LiBaLaHf3O9 (P3m1)

This crystal was modelled from LiSrLaTi3O9 (P3m1) by replacing Ti by Hf, then replacing Sr by Ba.

Method
We optimised the atoms and lattice with plane-wave PBE in Quantum ESPRESSO, keeping the symmetry. We then ran r2SCAN (VASP) on the result. For comparison we relaxed it with the machine-learned potential MACE-MPA-0.

Computing times, on virtual CPUs of a shared server
Method | k-points | One run
PBE (Quantum ESPRESSO) | 5×5×4 | 3 min on 6 CPUs
r2SCAN (VASP) | 5×5×4 | not given
MACE-MPA-0 | n/a | under 1 s on 1 CPU
One run is the wall time to compute the 15-atom cell from scratch, at fixed geometry with those k-points, plus any analysis of its bands, orbitals and charges, which differs between methods.

A machine-learned potential finds that this structure, once disturbed, distorts and gains at least 29 meV per atom.

Structure
The crystal is trigonal (P3m1). Its primitive cell in fractional coordinates:
a, b, c = 5.86, 5.86, 7.27 Å; α, β, γ = 90°, 90°, 120°
Li 0.3333 0.6667 0.8678
O 0.1709 0.8291 0.6809
O 0.8341 0.1659 0.01
O 0.5122 0.4878 0.3672
O 0.9755 0.4878 0.3672
O 0.6582 0.8291 0.6809
O 0.3318 0.1659 0.01
O 0.1709 0.3418 0.6809
O 0.8341 0.6682 0.01
O 0.5122 0.0245 0.3672
Hf 0.3333 0.6667 0.4957
Hf 0 0 0.8467
Hf 0.6667 0.3333 0.1556
Ba 0 0 0.325
La 0.6667 0.3333 0.6351

La has 3 O at 2.50 Å.

Stability
At 0 K, MACE-MPA-0 finds it unstable, with imaginary vibration at the zone centre (down to 157i cm⁻¹).

Properties
Method | Band gap (eV) | Formation energy (eV/atom) | Volume per atom (Å³)
PBE | 3.54 | −3.248 | 14.41
MACE-MPA-0 | n/a | −3.418 | 14.29
r2SCAN | 3.99 | n/a | n/a

In PBE the gap is indirect; the valence edge is mainly O p; the conduction edge is mainly La f.